Relaxed structures: InAlSb2

In InAlSb2, every Al atom was replaced by B, Ga or Au. Each began in the structure of InAlSb2, and the atoms and the lattice relaxed within its symmetry.

InAlSb2 (P3m1), relaxed in rVV10 (Quantum ESPRESSO):
{"group": "P3m1", "cell": {"a": 4.539, "c": 7.509}, "sites": [["Al", "1a", 0, 0, 0.0133], ["In", "1c", "2/3", "1/3", 0.509], ["Sb", "1a", 0, 0, 0.6522], ["Sb", "1c", "2/3", "1/3", 0.1255]]}

InAlSb2 (P3m1), relaxed in r2SCAN+D3(BJ) (VASP):
{"group": "P3m1", "cell": {"a": 4.462, "c": 7.369}, "sites": [["Al", "1a", 0, 0, 0.0135], ["In", "1c", "2/3", "1/3", 0.5092], ["Sb", "1a", 0, 0, 0.6514], ["Sb", "1c", "2/3", "1/3", 0.126]]}

InBSb2 (P3m1), unstable to distortion according to a learned potential, relaxed in rVV10 (Quantum ESPRESSO):
{"group": "P3m1", "cell": {"a": 4.133, "c": 7.275}, "sites": [["B", "1a", 0, 0, 0.009], ["In", "1c", "2/3", "1/3", 0.4964], ["Sb", "1a", 0, 0, 0.691], ["Sb", "1c", "2/3", "1/3", 0.1036]]}

InBSb2 (P3m1), unstable to distortion according to a learned potential, relaxed in PBE (CP2K):
{"group": "P3m1", "cell": {"a": 4.15, "c": 7.235}, "sites": [["B", "1a", 0, 0, 0.0089], ["In", "1c", "2/3", "1/3", 0.4983], ["Sb", "1a", 0, 0, 0.6893], ["Sb", "1c", "2/3", "1/3", 0.1035]]}

InGaSb2 (P3m1), relaxed in rVV10 (Quantum ESPRESSO):
{"group": "P3m1", "cell": {"a": 4.542, "c": 7.518}, "sites": [["Ga", "1a", 0, 0, 0.0128], ["In", "1c", "2/3", "1/3", 0.5095], ["Sb", "1a", 0, 0, 0.6516], ["Sb", "1c", "2/3", "1/3", 0.1262]]}

InGaSb2 (P3m1), relaxed in PBE (CP2K):
{"group": "P3m1", "cell": {"a": 4.55, "c": 7.518}, "sites": [["Ga", "1c", "2/3", "1/3", 0.9875], ["In", "1b", "1/3", "2/3", 0.4898], ["Sb", "1b", "1/3", "2/3", 0.8738], ["Sb", "1c", "2/3", "1/3", 0.3489]]}

InAuSb2 (P3m1), relaxed in rVV10 (Quantum ESPRESSO):
{"group": "P3m1", "cell": {"a": 4.408, "c": 7.924}, "sites": [["Au", "1a", 0, 0, 0.0053], ["In", "1c", "2/3", "1/3", 0.4984], ["Sb", "1a", 0, 0, 0.6621], ["Sb", "1c", "2/3", "1/3", 0.1342]]}

InAuSb2 (P3m1), relaxed in r2SCAN+D3(BJ) (VASP):
{"group": "P3m1", "cell": {"a": 4.302, "c": 7.767}, "sites": [["Au", "1c", "2/3", "1/3", 0.9953], ["In", "1b", "1/3", "2/3", 0.502], ["Sb", "1b", "1/3", "2/3", 0.865], ["Sb", "1c", "2/3", "1/3", 0.3376]]}

InAuSb2 (P3m1), relaxed in PBE (CP2K):
{"group": "P3m1", "cell": {"a": 4.425, "c": 7.884}, "sites": [["Au", "1c", "2/3", "1/3", 0.9932], ["In", "1b", "1/3", "2/3", 0.5009], ["Sb", "1b", "1/3", "2/3", 0.8676], ["Sb", "1c", "2/3", "1/3", 0.3382]]}

InGaSb2 (P3m1), held on the lattice of InAlSb2, relaxed in PBEsol (VASP):
{"group": "P3m1", "cell": {"a": 4.469, "c": 7.362}, "sites": [["Ga", "1a", 0, 0, 0.0132], ["In", "1c", "2/3", "1/3", 0.5099], ["Sb", "1a", 0, 0, 0.6514], ["Sb", "1c", "2/3", "1/3", 0.1255]]}

InGaSb2 (P3m1), held on the lattice of InAlSb2, relaxed in rVV10 (Quantum ESPRESSO):
{"group": "P3m1", "cell": {"a": 4.539, "c": 7.507}, "sites": [["Ga", "1c", "2/3", "1/3", 0.9871], ["In", "1b", "1/3", "2/3", 0.4905], ["Sb", "1b", "1/3", "2/3", 0.8739], ["Sb", "1c", "2/3", "1/3", 0.3484]]}

InGaSb2 (P3m1), held on the lattice of InAlSb2, relaxed in PBE (CP2K):
{"group": "P3m1", "cell": {"a": 4.543, "c": 7.5}, "sites": [["Ga", "1c", "2/3", "1/3", 0.9875], ["In", "1b", "1/3", "2/3", 0.4898], ["Sb", "1b", "1/3", "2/3", 0.8738], ["Sb", "1c", "2/3", "1/3", 0.3488]]}
